Relaxed structures: V3Si

In V3Si, a fraction x of the V atoms was replaced by Cr. Every composition used one cell of 8 atoms with 6 of these sites, and the atoms and the lattice relaxed.

V5CrSi2 (P-4m2), relaxed in PBEsol (VASP):
{"group": "P-4m2", "cell": {"a": 4.604, "c": 4.64}, "sites": [["Cr", "1a", 0, 0, 0], ["Si", "2g", 0, 0.5, 0.2499], ["V", "1d", 0, 0, 0.5], ["V", "4k", 0.2482, 0.5, 0.7517]]}

V3Cr3Si2 (R32), relaxed in r2SCAN (VASP):
{"group": "R32", "cell": {"a": 6.461, "c": 7.925}, "sites": [["Cr", "9e", 0, 0.2501, 0.5], ["Si", "6c", 0, 0, 0.2511], ["V", "9d", 0, 0.75, 0]]}

V3Cr3Si2 (R32), relaxed in PBEsol (VASP):
{"group": "R32", "cell": {"a": 6.433, "c": 7.885}, "sites": [["Cr", "9e", 0, 0.2499, 0.5], ["Si", "6c", 0, 0, 0.2511], ["V", "9d", 0, 0.7498, 0]]}

VCr5Si2 (P-4m2), relaxed in PBEsol (VASP):
{"group": "P-4m2", "cell": {"a": 4.495, "c": 4.484}, "sites": [["Cr", "1b", 0.5, 0.5, 0], ["Cr", "4j", 0, 0.2483, 0.7488], ["Si", "2g", 0, 0.5, 0.2464], ["V", "1c", 0.5, 0.5, 0.5]]}
